Relaxed structures: Li3Sb

In Li3Sb, every Li atom was replaced by Na, K or Cu. Each began in the structure of Li3Sb, and the atoms and the lattice relaxed within its symmetry.

Na3Sb (Fm-3m), relaxed in MS2 (GPAW):
{"group": "Fm-3m", "cell": {"a": 7.444}, "sites": [["Na", "4b", 0, 0, 0.5], ["Na", "8c", 0.25, 0.25, 0.25], ["Sb", "4a", 0, 0, 0]]}

K3Sb (Fm-3m), relaxed in MS2 (GPAW):
{"group": "Fm-3m", "cell": {"a": 8.45}, "sites": [["K", "4b", 0, 0, 0.5], ["K", "8c", 0.25, 0.25, 0.25], ["Sb", "4a", 0, 0, 0]]}

Cu3Sb (Fm-3m), unstable to distortion according to a learned potential, relaxed in PBEsol (Quantum ESPRESSO):
{"group": "Fm-3m", "cell": {"a": 6.128}, "sites": [["Cu", "4b", 0, 0, 0.5], ["Cu", "8c", 0.25, 0.25, 0.25], ["Sb", "4a", 0, 0, 0]]}

Cu3Sb (Fm-3m), unstable to distortion according to a learned potential, relaxed in MS2 (GPAW):
{"group": "Fm-3m", "cell": {"a": 6.116}, "sites": [["Cu", "4b", 0, 0, 0.5], ["Cu", "8c", 0.25, 0.25, 0.25], ["Sb", "4a", 0, 0, 0]]}
